Relaxed structures: MgSc2Al

Films of MgSc2Al with (110) faces were cut to different thicknesses. Each has the bulk's composition, and bare surfaces. The in-plane lattice was held at the bulk's, and all atoms relaxed.

The (110) surface of MgSc2Al (Fm-3m), 4.9 Å film, relaxed in PBEsol (GPAW):
8
Lattice="4.8563 0 0 0 6.8679 0 0 0 15.43" pbc="T T F"
Mg 2.428 3.434 5.959
Al 2.428 0 6.429
Sc 0 1.641 6.772
Sc 0 5.226 6.772
Sc 2.428 1.792 8.658
Sc 2.428 5.075 8.658
Al 0 3.434 9.001
Mg 0 0 9.471

The (110) surface of MgSc2Al (Fm-3m), 7.3 Å film, relaxed in PBEsol (GPAW):
12
Lattice="4.8563 0 0 0 6.8679 0 0 0 17.8599" pbc="T T F"
Mg 2.428 3.434 6.206
Al 2.428 0 6.639
Sc 0 1.699 6.578
Sc 0 5.169 6.578
Mg 0 0 8.93
Sc 2.428 1.839 8.93
Al 0 3.434 8.93
Sc 2.428 5.029 8.93
Al 2.428 0 11.221
Sc 0 1.699 11.282
Sc 0 5.169 11.282
Mg 2.428 3.434 11.654

The (110) surface of MgSc2Al (Fm-3m), 9.7 Å film, relaxed in PBEsol (GPAW):
16
Lattice="4.8563 0 0 0 6.8679 0 0 0 20.2899" pbc="T T F"
Mg 2.428 3.434 6.061
Al 2.428 0 6.565
Sc 0 1.715 6.584
Sc 0 5.152 6.584
Sc 2.428 1.786 8.856
Sc 2.428 5.082 8.856
Mg 0 0 8.992
Al 0 3.434 9.035
Al 2.428 0 11.255
Mg 2.428 3.434 11.298
Sc 0 1.648 11.433
Sc 0 5.22 11.433
Sc 2.428 1.719 13.706
Al 0 3.434 13.725
Sc 2.428 5.149 13.706
Mg 0 0 14.229
